Relaxed structures: Pt2B

In Pt2B, one B atom in 8 was replaced by S, Se or Te. All runs used one cell of 24 atoms, in which the atoms and the lattice relaxed.

Pt2B (P63/mmc), relaxed in vdW-DF2 (VASP):
{"group": "P6_3/mmc", "cell": {"a": 3.052, "c": 10.609}, "sites": [["B", "2c", "1/3", "2/3", 0.25], ["Pt", "4f", "1/3", "2/3", 0.618]]}

S substituting for B in Pt2B (P63/mmc), 1 in 8, relaxed in r2SCAN (our DFT code):
{"group": "P-6m2", "cell": {"a": 6.022, "c": 10.135}, "sites": [["B", "1f", "2/3", "1/3", 0.5], ["B", "3j", 0.5044, 0.0088, 0], ["B", "3k", 0.1665, 0.3329, 0.5], ["Pt", "2g", 0, 0, 0.3653], ["Pt", "2i", "2/3", "1/3", 0.1335], ["Pt", "6n", 0.1781, 0.3563, 0.1372], ["Pt", "6n", 0.5008, 0.0016, 0.3683], ["S", "1a", 0, 0, 0]]}

S substituting for B in Pt2B (P63/mmc), 1 in 8, relaxed in PBEsol (our DFT code):
{"group": "P-6m2", "cell": {"a": 5.957, "c": 10.143}, "sites": [["B", "1f", "2/3", "1/3", 0.5], ["B", "3j", 0.504, 0.0079, 0], ["B", "3k", 0.1664, 0.3328, 0.5], ["Pt", "2g", 0, 0, 0.3642], ["Pt", "2i", "2/3", "1/3", 0.1339], ["Pt", "6n", 0.1771, 0.3543, 0.138], ["Pt", "6n", 0.5008, 0.0015, 0.3677], ["S", "1a", 0, 0, 0]]}

S substituting for B in Pt2B (P63/mmc), 1 in 8, relaxed in vdW-DF2 (VASP):
{"group": "P-6m2", "cell": {"a": 6.277, "c": 10.434}, "sites": [["B", "1f", "2/3", "1/3", 0.5], ["B", "3j", 0.5041, 0.0083, 0], ["B", "3k", 0.1666, 0.3332, 0.5], ["Pt", "2g", 0, 0, 0.3677], ["Pt", "2i", "2/3", "1/3", 0.1318], ["Pt", "6n", 0.181, 0.3621, 0.1371], ["Pt", "6n", 0.5011, 0.0023, 0.3701], ["S", "1a", 0, 0, 0]]}

S substituting for B in Pt2B (P63/mmc), 1 in 8, relaxed in HSE06 (our DFT code):
{"group": "P-6m2", "cell": {"a": 5.976, "c": 10.169}, "sites": [["B", "1f", "2/3", "1/3", 0.5], ["B", "3j", 0.5044, 0.0087, 0], ["B", "3k", 0.1671, 0.3341, 0.5], ["Pt", "2g", 0, 0, 0.3658], ["Pt", "2i", "2/3", "1/3", 0.1327], ["Pt", "6n", 0.1768, 0.3536, 0.1364], ["Pt", "6n", 0.5007, 0.0014, 0.3686], ["S", "1a", 0, 0, 0]]}

Se substituting for B in Pt2B (P63/mmc), 1 in 8, relaxed in r2SCAN (our DFT code):
{"group": "P-6m2", "cell": {"a": 6.082, "c": 10.113}, "sites": [["B", "1f", "2/3", "1/3", 0.5], ["B", "3j", 0.5043, 0.0087, 0], ["B", "3k", 0.1665, 0.3331, 0.5], ["Pt", "2g", 0, 0, 0.3656], ["Pt", "2i", "2/3", "1/3", 0.1329], ["Pt", "6n", 0.1829, 0.3659, 0.1406], ["Pt", "6n", 0.5014, 0.0028, 0.3692], ["Se", "1a", 0, 0, 0]]}

Se substituting for B in Pt2B (P63/mmc), 1 in 8, relaxed in PBEsol (our DFT code):
{"group": "P-6m2", "cell": {"a": 6.013, "c": 10.128}, "sites": [["B", "1f", "2/3", "1/3", 0.5], ["B", "3j", 0.5037, 0.0073, 0], ["B", "3k", 0.1664, 0.3329, 0.5], ["Pt", "2g", 0, 0, 0.3644], ["Pt", "2i", "2/3", "1/3", 0.133], ["Pt", "6n", 0.182, 0.364, 0.1419], ["Pt", "6n", 0.5014, 0.0028, 0.3688], ["Se", "1a", 0, 0, 0]]}

Se substituting for B in Pt2B (P63/mmc), 1 in 8, relaxed in vdW-DF2 (VASP):
{"group": "P-6m2", "cell": {"a": 6.343, "c": 10.409}, "sites": [["B", "1f", "2/3", "1/3", 0.5], ["B", "3j", 0.5042, 0.0084, 0], ["B", "3k", 0.167, 0.334, 0.5], ["Pt", "2g", 0, 0, 0.3682], ["Pt", "2i", "2/3", "1/3", 0.1312], ["Pt", "6n", 0.1853, 0.3706, 0.1402], ["Pt", "6n", 0.5017, 0.0035, 0.3707], ["Se", "1a", 0, 0, 0]]}

Se substituting for B in Pt2B (P63/mmc), 1 in 8, relaxed in HSE06 (our DFT code):
{"group": "P-6m2", "cell": {"a": 6.034, "c": 10.152}, "sites": [["B", "1f", "2/3", "1/3", 0.5], ["B", "3j", 0.5043, 0.0085, 0], ["B", "3k", 0.167, 0.3339, 0.5], ["Pt", "2g", 0, 0, 0.3661], ["Pt", "2i", "2/3", "1/3", 0.1321], ["Pt", "6n", 0.1817, 0.3634, 0.1397], ["Pt", "6n", 0.5011, 0.0023, 0.3696], ["Se", "1a", 0, 0, 0]]}

Te substituting for B in Pt2B (P63/mmc), 1 in 8, relaxed in r2SCAN (our DFT code):
{"group": "P-6m2", "cell": {"a": 6.165, "c": 10.088}, "sites": [["B", "1f", "2/3", "1/3", 0.5], ["B", "3j", 0.5046, 0.0092, 0], ["B", "3k", 0.167, 0.334, 0.5], ["Pt", "2g", 0, 0, 0.3666], ["Pt", "2i", "2/3", "1/3", 0.1318], ["Pt", "6n", 0.1875, 0.3749, 0.1451], ["Pt", "6n", 0.5022, 0.0044, 0.3701], ["Te", "1a", 0, 0, 0]]}

Te substituting for B in Pt2B (P63/mmc), 1 in 8, relaxed in PBEsol (our DFT code):
{"group": "P-6m2", "cell": {"a": 6.088, "c": 10.12}, "sites": [["B", "1f", "2/3", "1/3", 0.5], ["B", "3j", 0.5033, 0.0067, 0], ["B", "3k", 0.1667, 0.3334, 0.5], ["Pt", "2g", 0, 0, 0.3654], ["Pt", "2i", "2/3", "1/3", 0.1315], ["Pt", "6n", 0.1865, 0.373, 0.1471], ["Pt", "6n", 0.5023, 0.0045, 0.37], ["Te", "1a", 0, 0, 0]]}

Te substituting for B in Pt2B (P63/mmc), 1 in 8, relaxed in vdW-DF2 (VASP):
{"group": "P-6m2", "cell": {"a": 6.426, "c": 10.381}, "sites": [["B", "1f", "2/3", "1/3", 0.5], ["B", "3j", 0.5049, 0.0097, 0], ["B", "3k", 0.1672, 0.3344, 0.5], ["Pt", "2g", 0, 0, 0.3691], ["Pt", "2i", "2/3", "1/3", 0.1306], ["Pt", "6n", 0.1889, 0.3778, 0.1437], ["Pt", "6n", 0.5023, 0.0046, 0.3712], ["Te", "1a", 0, 0, 0]]}

Te substituting for B in Pt2B (P63/mmc), 1 in 8, relaxed in HSE06 (our DFT code):
{"group": "P-6m2", "cell": {"a": 6.112, "c": 10.143}, "sites": [["B", "1f", "2/3", "1/3", 0.5], ["B", "3j", 0.5044, 0.0087, 0], ["B", "3k", 0.1671, 0.3342, 0.5], ["Pt", "2g", 0, 0, 0.367], ["Pt", "2i", "2/3", "1/3", 0.131], ["Pt", "6n", 0.1864, 0.3729, 0.1444], ["Pt", "6n", 0.5017, 0.0034, 0.3707], ["Te", "1a", 0, 0, 0]]}
